Relaxed structures: In2Ga2P3As

One point defect at a time was put into In2Ga2P3As: Ga vacancy (site 4 of 4); In-on-Ga antisite (site 4 of 4); Ga-on-In antisite (site 1 of 4). The perfect cell has 32 atoms. Its lattice was held, and the atoms relaxed.

A neutral Ga vacancy (site 4 of 4) in In2Ga2P3As (P1), 32-atom cell, spin-polarized, relaxed in r2SCAN:
31
Lattice="0 -8.0764 0 1.7852 4.0382 -6.7607 12.0381 2.0191 6.7898" pbc="T T T"
P 2.087 2.018 -5.47
P 2.083 -2.019 -5.389
In 4.559 2.02 -4.791
In 4.523 -2.019 -4.744
P 5.265 -4.05 -3.43
P 5.264 0.013 -3.431
In 7.742 0.005 -2.799
In 7.744 4.032 -2.795
As 1.133 -4.134 -2.07
As 1.126 0.097 -2.07
In 3.666 -4.05 -1.478
In 3.658 0.015 -1.483
P 8.095 -4.04 -0.299
P 8.125 0.001 -0.305
As 4.391 -6.059 -0.001
As 4.392 -2.014 -0.049
Ga 10.434 0 0.3
Ga 10.388 4.037 0.301
In 6.928 -2.013 0.613
In 6.931 2.012 0.623
P 10.81 -2.021 1.612
P 10.807 2.02 1.614
Ga 13.114 -2.011 2.225
Ga 13.112 2.01 2.226
P 7.206 -6.058 3.119
P 7.214 -2.02 3.109
Ga 9.531 -2.018 3.698
Ga 9.526 2.018 3.702
P 9.913 -4.038 4.988
P 9.92 -0.001 5.017
Ga 12.219 -0.001 5.656

A neutral Ga vacancy (site 4 of 4) in In2Ga2P3As (P1), 32-atom cell, spin-polarized, relaxed in PBEsol:
31
Lattice="0 -8.0457 -0.0001 1.7795 4.0228 -6.7374 11.9895 2.0115 6.764" pbc="T T T"
P 2.065 -2.012 -5.415
P 2.073 2.01 -5.448
In 4.533 2.014 -4.779
In 4.482 -2.013 -4.719
P 5.234 -4.038 -3.411
P 5.223 0.015 -3.412
In 7.697 0.007 -2.799
In 7.713 4.016 -2.791
As 1.081 -4.178 -2.036
As 1.064 0.158 -2.037
In 3.624 -4.051 -1.47
In 3.605 0.033 -1.477
P 8.064 -4.022 -0.303
P 8.113 -0.001 -0.318
As 4.363 -2.003 -0.064
As 4.38 -6.04 0.019
Ga 10.435 -0.001 0.265
Ga 10.36 4.023 0.293
In 6.901 -1.998 0.603
In 6.923 1.998 0.621
P 10.768 -2.012 1.597
P 10.764 2.011 1.598
Ga 13.067 -1.999 2.228
Ga 13.064 1.998 2.227
P 7.181 -6.03 3.112
P 7.186 -2.017 3.094
Ga 9.506 -2.033 3.689
Ga 9.504 2.032 3.695
P 10.005 -4.022 4.983
P 9.879 -0.002 4.987
Ga 12.176 -0.002 5.631

A neutral In-on-Ga antisite (site 4 of 4) in In2Ga2P3As (P1), 32-atom cell, relaxed in r2SCAN:
32
Lattice="0 -8.0764 0 1.7852 4.0382 -6.7607 12.0381 2.0191 6.7898" pbc="T T T"
P 2.08 2.018 -5.468
P 2.109 -2.018 -5.345
In 4.556 2.016 -4.781
In 4.592 -2.016 -4.742
P 5.28 -4.052 -3.456
P 5.298 0.014 -3.455
In 7.761 0.004 -2.789
In 7.734 4.035 -2.791
As 1.272 -3.947 -2.137
As 1.283 -0.093 -2.135
In 3.788 -4.017 -1.464
In 3.803 -0.02 -1.463
P 8.085 -4.045 -0.297
P 8.059 0.006 -0.291
As 4.365 -6.054 -0.03
As 4.411 -2.022 -0.002
Ga 10.334 0.003 0.312
Ga 10.366 4.036 0.312
In 6.928 -2.025 0.629
In 6.888 2.025 0.617
P 10.778 -2.017 1.625
P 10.779 2.017 1.628
Ga 13.086 -2.012 2.206
Ga 13.086 2.012 2.208
P 7.172 -6.067 3.103
P 7.188 -2.009 3.113
Ga 9.471 -2.01 3.704
Ga 9.459 2.01 3.698
P 9.786 -4.04 4.993
P 9.9 0.002 5.025
In 12.219 -4.041 5.678
Ga 12.189 0.002 5.668

A neutral In-on-Ga antisite (site 4 of 4) in In2Ga2P3As (P1), 32-atom cell, relaxed in PBEsol:
32
Lattice="0 -8.0457 -0.0001 1.7795 4.0228 -6.7374 11.9895 2.0115 6.764" pbc="T T T"
P 2.069 2.011 -5.447
P 2.1 -2.011 -5.326
In 4.531 2.008 -4.763
In 4.569 -2.008 -4.724
P 5.26 -4.037 -3.448
P 5.281 0.015 -3.447
In 7.732 0.004 -2.783
In 7.702 4.019 -2.786
As 1.268 -3.931 -2.13
As 1.282 -0.094 -2.129
In 3.776 -4 -1.461
In 3.794 -0.021 -1.461
P 8.05 -4.03 -0.302
P 8.024 0.007 -0.295
As 4.345 -6.03 -0.028
As 4.394 -2.014 0.004
Ga 10.295 0.003 0.309
Ga 10.325 4.02 0.309
In 6.904 -2.018 0.628
In 6.859 2.017 0.615
P 10.73 -2.009 1.615
P 10.731 2.01 1.619
Ga 13.032 -2.006 2.192
Ga 13.032 2.006 2.195
P 7.144 -6.044 3.092
P 7.161 -2.001 3.103
Ga 9.44 -2.002 3.692
Ga 9.427 2.002 3.685
P 9.748 -4.025 4.974
P 9.859 0.003 5.006
In 12.174 -4.027 5.659
Ga 12.141 0.002 5.651

A neutral Ga-on-In antisite (site 1 of 4) in In2Ga2P3As (P1), 32-atom cell, relaxed in r2SCAN:
32
Lattice="0 -8.0764 0 1.7852 4.0382 -6.7607 12.0381 2.0191 6.7898" pbc="T T T"
P 2.092 2.021 -5.466
P 2.226 -2.021 -5.425
Ga 4.593 -2.02 -4.772
In 4.573 2.021 -4.787
P 5.217 -3.946 -3.52
P 5.209 -0.092 -3.522
In 7.695 -0.02 -2.818
In 7.706 4.058 -2.813
As 1.217 -4.036 -2.093
As 1.217 -0.003 -2.09
In 3.764 -4.031 -1.461
In 3.763 -0.007 -1.458
P 8.071 -4.052 -0.308
P 8.062 0.013 -0.314
As 4.417 -2.02 -0.018
As 4.304 -6.056 0.051
Ga 10.351 0.005 0.306
Ga 10.365 4.033 0.312
In 6.943 -2.02 0.635
In 6.872 2.02 0.631
P 10.789 -2.011 1.627
P 10.805 2.01 1.629
Ga 13.118 -2.005 2.204
Ga 13.129 2.005 2.206
P 7.206 -6.054 3.117
P 7.171 -2.022 3.131
Ga 9.484 -2.022 3.721
Ga 9.506 2.022 3.719
P 9.922 -4.037 5.046
P 9.901 -0.001 5.029
Ga 12.225 -4.037 5.703
Ga 12.192 -0.001 5.675

A neutral Ga-on-In antisite (site 1 of 4) in In2Ga2P3As (P1), 32-atom cell, relaxed in PBEsol:
32
Lattice="0 -8.0457 -0.0001 1.7795 4.0228 -6.7374 11.9895 2.0115 6.764" pbc="T T T"
P 2.215 -2.014 -5.405
P 2.083 2.013 -5.445
Ga 4.569 -2.013 -4.755
In 4.551 2.014 -4.77
P 5.199 -3.931 -3.511
P 5.189 -0.09 -3.513
In 7.662 -0.021 -2.814
In 7.674 4.043 -2.808
As 1.214 -4.021 -2.087
As 1.214 -0.002 -2.084
In 3.753 -4.016 -1.459
In 3.753 -0.007 -1.455
P 8.037 -4.038 -0.313
P 8.026 0.015 -0.32
As 4.402 -2.012 -0.015
As 4.287 -6.033 0.053
Ga 10.309 0.006 0.301
Ga 10.325 4.017 0.309
In 6.921 -2.013 0.634
In 6.845 2.013 0.63
P 10.741 -2.003 1.618
P 10.758 2.003 1.621
Ga 13.064 -1.997 2.192
Ga 13.077 1.997 2.194
P 7.178 -6.031 3.106
P 7.141 -2.015 3.121
Ga 9.45 -2.014 3.708
Ga 9.474 2.015 3.707
P 9.883 -4.022 5.027
P 9.861 -0.001 5.01
Ga 12.179 -4.022 5.685
Ga 12.146 -0.001 5.657
